SrHf7 (Pmm2)

The starting structure is that of TbZr3 (P-6m2), with Tb replaced by equal parts of Sr and Hf and Zr replaced by Hf in one ordered arrangement.

Method
The geometry is from PBEsol (GPAW, 450 eV cutoff) under symmetry constraints. Values from the machine-learned potential SevenNet-0 and BLYP (VASP) follow a separate relaxation.

Computing times, on virtual CPUs of a shared server
Method | k-points | One run
PBEsol (GPAW) | 11×4×6 | 1.7 min on 6 CPUs
BLYP (VASP) | 11×4×6 | not given
MS2 (GPAW) | 11×4×6 | 5.1 min on 8 CPUs
SevenNet-0 | n/a | under 1 s on 1 CPU
One run is the wall time to compute the 8-atom cell from scratch, at fixed geometry with those k-points, plus any analysis of its bands, orbitals and charges, which differs between methods.

The density of states is a broadened average over interpolated bands, and can be 20% or more from the value at the Fermi level itself. The k-mesh alone can make changes of about 3% in the density of states, so its trend here is hardly resolved.

Structure
data_SrHf7
_symmetry_space_group_name_H-M 'Pmm2'
_symmetry_Int_Tables_number 25
_cell_length_a 3.19
_cell_length_b 10.251
_cell_length_c 5.657
_cell_angle_alpha 90
_cell_angle_beta 90
_cell_angle_gamma 90
loop_
_atom_site_label
_atom_site_fract_x
_atom_site_fract_y
_atom_site_fract_z
Sr1 0 0 0.0071
Hf1 0 0.5 0.0067
Hf2 0.5 0.2658 0.8183
Hf3 0.5 0.5 0.4968
Hf4 0 0.2576 0.3399
Hf5 0.5 0 0.5063

Properties
Property | Method and value
Formation energy (eV/atom) | PBEsol gives 0.252, SevenNet-0 gives 0.286, BLYP gives 0.232
Volume per atom (Å³) | PBEsol gives 23.13, SevenNet-0 gives 24.72, BLYP gives 24.88
Bulk modulus (GPa) | SevenNet-0 gives 81
Density of states at E_F (states/eV per atom) | PBEsol gives 0.86, BLYP gives 0.95
Shear modulus (GPa) | SevenNet-0 gives 17
Highest phonon at Γ (cm⁻¹) | SevenNet-0 gives 137

It has no band gap in PBEsol, and the states at the Fermi level are mainly Hf d. Local-orbital PBE in the program CP2K disagrees on the shear modulus, giving 46 GPa.

Stability
At 0 K, local-orbital PBE in the program CP2K finds no imaginary vibration at the zone centre. In PBEsol it is unstable against its elements.